Relaxed structures: SrMgAgSn2

In SrMgAgSn2, every Mg atom was replaced by Al, Zn or Cd. Each began in the structure of SrMgAgSn2, and the atoms and the lattice relaxed within its symmetry.

SrMgAgSn2 (I-4m2), relaxed in PBEsol+D3(BJ) (VASP):
{"group": "I-4m2", "cell": {"a": 4.503, "c": 12.105}, "sites": [["Ag", "2d", 0, 0.5, 0.75], ["Mg", "2c", 0, 0.5, 0.25], ["Sn", "4e", 0, 0, 0.3858], ["Sr", "2a", 0, 0, 0]]}

SrMgAgSn2 (I-4m2), relaxed in WC (SIESTA):
{"group": "I-4m2", "cell": {"a": 4.588, "c": 12.329}, "sites": [["Ag", "2d", 0, 0.5, 0.75], ["Mg", "2c", 0, 0.5, 0.25], ["Sn", "4e", 0, 0, 0.3855], ["Sr", "2a", 0, 0, 0]]}

SrAlAgSn2 (I-4m2), unstable to distortion according to a learned potential, relaxed in PBEsol (our DFT code):
{"group": "I-4m2", "cell": {"a": 4.662, "c": 11.616}, "sites": [["Ag", "2d", 0, 0.5, 0.75], ["Al", "2c", 0, 0.5, 0.25], ["Sn", "4e", 0, 0, 0.3786], ["Sr", "2a", 0, 0, 0]]}

SrAlAgSn2 (I-4m2), unstable to distortion according to a learned potential, relaxed in PBEsol+D3(BJ) (VASP):
{"group": "I-4m2", "cell": {"a": 4.501, "c": 11.863}, "sites": [["Ag", "2d", 0, 0.5, 0.75], ["Al", "2c", 0, 0.5, 0.25], ["Sn", "4e", 0, 0, 0.3817], ["Sr", "2a", 0, 0, 0]]}

SrAlAgSn2 (I-4m2), unstable to distortion according to a learned potential, relaxed in r2SCAN+D3(BJ) (our DFT code):
{"group": "I-4m2", "cell": {"a": 4.679, "c": 11.608}, "sites": [["Ag", "2d", 0, 0.5, 0.75], ["Al", "2c", 0, 0.5, 0.25], ["Sn", "4e", 0, 0, 0.3787], ["Sr", "2a", 0, 0, 0]]}

SrAlAgSn2 (I-4m2), unstable to distortion according to a learned potential, relaxed in WC (SIESTA) (doubtful: it relaxed to a cell whose proportions differ from the given one's by over 8%):
{"group": "I-4m2", "cell": {"a": 4.548, "c": 12.275}, "sites": [["Ag", "2d", 0, 0.5, 0.75], ["Al", "2c", 0, 0.5, 0.25], ["Sn", "4e", 0, 0, 0.3818], ["Sr", "2a", 0, 0, 0]]}

SrZnAgSn2 (I-4m2), unstable to distortion according to a learned potential, relaxed in PBEsol (our DFT code):
{"group": "I-4m2", "cell": {"a": 4.568, "c": 11.676}, "sites": [["Ag", "2d", 0, 0.5, 0.75], ["Sn", "4e", 0, 0, 0.3791], ["Sr", "2a", 0, 0, 0], ["Zn", "2c", 0, 0.5, 0.25]]}

SrZnAgSn2 (I-4m2), unstable to distortion according to a learned potential, relaxed in PBEsol+D3(BJ) (VASP):
{"group": "I-4m2", "cell": {"a": 4.483, "c": 11.57}, "sites": [["Ag", "2d", 0, 0.5, 0.75], ["Sn", "4e", 0, 0, 0.3801], ["Sr", "2a", 0, 0, 0], ["Zn", "2c", 0, 0.5, 0.25]]}

SrZnAgSn2 (I-4m2), unstable to distortion according to a learned potential, relaxed in r2SCAN+D3(BJ) (our DFT code):
{"group": "I-4m2", "cell": {"a": 4.58, "c": 11.719}, "sites": [["Ag", "2d", 0, 0.5, 0.75], ["Sn", "4e", 0, 0, 0.3796], ["Sr", "2a", 0, 0, 0], ["Zn", "2c", 0, 0.5, 0.25]]}

SrZnAgSn2 (I-4m2), unstable to distortion according to a learned potential, relaxed in WC (SIESTA):
{"group": "I-4m2", "cell": {"a": 4.553, "c": 11.735}, "sites": [["Ag", "2d", 0, 0.5, 0.75], ["Sn", "4e", 0, 0, 0.3795], ["Sr", "2a", 0, 0, 0], ["Zn", "2c", 0, 0.5, 0.25]]}

SrCdAgSn2 (I-4m2), relaxed in PBEsol (our DFT code):
{"group": "I-4m2", "cell": {"a": 4.632, "c": 12.06}, "sites": [["Ag", "2d", 0, 0.5, 0.75], ["Cd", "2c", 0, 0.5, 0.25], ["Sn", "4e", 0, 0, 0.3837], ["Sr", "2a", 0, 0, 0]]}

SrCdAgSn2 (I-4m2), relaxed in PBEsol+D3(BJ) (VASP):
{"group": "I-4m2", "cell": {"a": 4.547, "c": 11.945}, "sites": [["Ag", "2d", 0, 0.5, 0.75], ["Cd", "2c", 0, 0.5, 0.25], ["Sn", "4e", 0, 0, 0.3847], ["Sr", "2a", 0, 0, 0]]}

SrCdAgSn2 (I-4m2), relaxed in r2SCAN+D3(BJ) (our DFT code):
{"group": "I-4m2", "cell": {"a": 4.649, "c": 12.124}, "sites": [["Ag", "2d", 0, 0.5, 0.75], ["Cd", "2c", 0, 0.5, 0.25], ["Sn", "4e", 0, 0, 0.3846], ["Sr", "2a", 0, 0, 0]]}

SrCdAgSn2 (I-4m2), relaxed in WC (SIESTA):
{"group": "I-4m2", "cell": {"a": 4.627, "c": 12.117}, "sites": [["Ag", "2d", 0, 0.5, 0.75], ["Cd", "2c", 0, 0.5, 0.25], ["Sn", "4e", 0, 0, 0.3838], ["Sr", "2a", 0, 0, 0]]}

SrZnAgSn2 (I-4m2), held on the lattice of SrMgAgSn2, relaxed in r2SCAN (our DFT code):
{"group": "I-4m2", "cell": {"a": 4.643, "c": 12.306}, "sites": [["Ag", "2d", 0, 0.5, 0.75], ["Sn", "4e", 0, 0, 0.38], ["Sr", "2a", 0, 0, 0], ["Zn", "2c", 0, 0.5, 0.25]]}

SrZnAgSn2 (I-4m2), held on the lattice of SrMgAgSn2, relaxed in PBEsol (our DFT code):
{"group": "I-4m2", "cell": {"a": 4.586, "c": 12.238}, "sites": [["Ag", "2d", 0, 0.5, 0.75], ["Sn", "4e", 0, 0, 0.3799], ["Sr", "2a", 0, 0, 0], ["Zn", "2c", 0, 0.5, 0.25]]}

SrZnAgSn2 (I-4m2), held on the lattice of SrMgAgSn2, relaxed in PBEsol+D3(BJ) (VASP):
{"group": "I-4m2", "cell": {"a": 4.503, "c": 12.105}, "sites": [["Ag", "2d", 0, 0.5, 0.75], ["Sn", "4e", 0, 0, 0.381], ["Sr", "2a", 0, 0, 0], ["Zn", "2c", 0, 0.5, 0.25]]}

SrZnAgSn2 (I-4m2), held on the lattice of SrMgAgSn2, relaxed in r2SCAN+D3(BJ) (our DFT code):
{"group": "I-4m2", "cell": {"a": 4.606, "c": 12.243}, "sites": [["Ag", "2d", 0, 0.5, 0.75], ["Sn", "4e", 0, 0, 0.3804], ["Sr", "2a", 0, 0, 0], ["Zn", "2c", 0, 0.5, 0.25]]}

SrZnAgSn2 (I-4m2), held on the lattice of SrMgAgSn2, relaxed in WC (SIESTA):
{"group": "I-4m2", "cell": {"a": 4.588, "c": 12.329}, "sites": [["Ag", "2d", 0, 0.5, 0.75], ["Sn", "4e", 0, 0, 0.3799], ["Sr", "2a", 0, 0, 0], ["Zn", "2c", 0, 0.5, 0.25]]}
